Relaxed structures: La2Pd2Pb

In La2Pd2Pb, one Pb atom in 6 was replaced by Al or Sn. All runs used one cell of 30 atoms, in which the atoms and the lattice relaxed.

La2Pd2Pb (P4/mbm), relaxed in r2SCAN:
{"group": "P4/mbm", "cell": {"a": 8.038, "c": 3.918}, "sites": [["La", "4g", 0.1791, 0.6791, 0], ["Pb", "2b", 0, 0, 0.5], ["Pd", "4h", 0.123, 0.377, 0.5]]}

La2Pd2Pb (P4/mbm), relaxed in PBEsol:
{"group": "P4/mbm", "cell": {"a": 7.917, "c": 3.88}, "sites": [["La", "4g", 0.1775, 0.6775, 0], ["Pb", "2b", 0, 0, 0.5], ["Pd", "4h", 0.1244, 0.3756, 0.5]]}

Al substituting for Pb in La2Pd2Pb (P4/mbm), 1 in 6, relaxed in r2SCAN:
{"group": "P4/m", "cell": {"a": 7.977, "c": 11.838}, "sites": [["Al", "1a", 0, 0, 0], ["La", "4k", 0.1755, 0.6825, 0.5], ["La", "8l", 0.178, 0.6808, 0.1657], ["Pb", "1c", 0.5, 0.5, 0], ["Pb", "2g", 0, 0, 0.3243], ["Pb", "2h", 0.5, 0.5, 0.3362], ["Pd", "4j", 0.1094, 0.3578, 0], ["Pd", "8l", 0.1246, 0.3773, 0.3334]]}

Al substituting for Pb in La2Pd2Pb (P4/mbm), 1 in 6, relaxed in PBEsol:
{"group": "P4/m", "cell": {"a": 7.854, "c": 11.729}, "sites": [["Al", "1a", 0, 0, 0], ["La", "4k", 0.1743, 0.6805, 0.5], ["La", "8l", 0.1758, 0.679, 0.1657], ["Pb", "1c", 0.5, 0.5, 0], ["Pb", "2g", 0, 0, 0.3251], ["Pb", "2h", 0.5, 0.5, 0.3352], ["Pd", "4j", 0.1142, 0.3593, 0], ["Pd", "8l", 0.1257, 0.3756, 0.3333]]}

Sn substituting for Pb in La2Pd2Pb (P4/mbm), 1 in 6, relaxed in r2SCAN:
{"group": "P4/m", "cell": {"a": 8.017, "c": 11.774}, "sites": [["La", "4k", 0.1799, 0.678, 0.5], ["La", "8l", 0.178, 0.6811, 0.1661], ["Pb", "1c", 0.5, 0.5, 0], ["Pb", "2g", 0, 0, 0.3358], ["Pb", "2h", 0.5, 0.5, 0.3315], ["Pd", "4j", 0.1183, 0.371, 0], ["Pd", "8l", 0.1232, 0.3768, 0.3333], ["Sn", "1a", 0, 0, 0]]}

Sn substituting for Pb in La2Pd2Pb (P4/mbm), 1 in 6, relaxed in PBEsol:
{"group": "P4/m", "cell": {"a": 7.894, "c": 11.668}, "sites": [["La", "4k", 0.1779, 0.6766, 0.5], ["La", "8l", 0.1762, 0.6793, 0.1662], ["Pb", "1c", 0.5, 0.5, 0], ["Pb", "2g", 0, 0, 0.335], ["Pb", "2h", 0.5, 0.5, 0.332], ["Pd", "4j", 0.1205, 0.37, 0], ["Pd", "8l", 0.1247, 0.3753, 0.3333], ["Sn", "1a", 0, 0, 0]]}
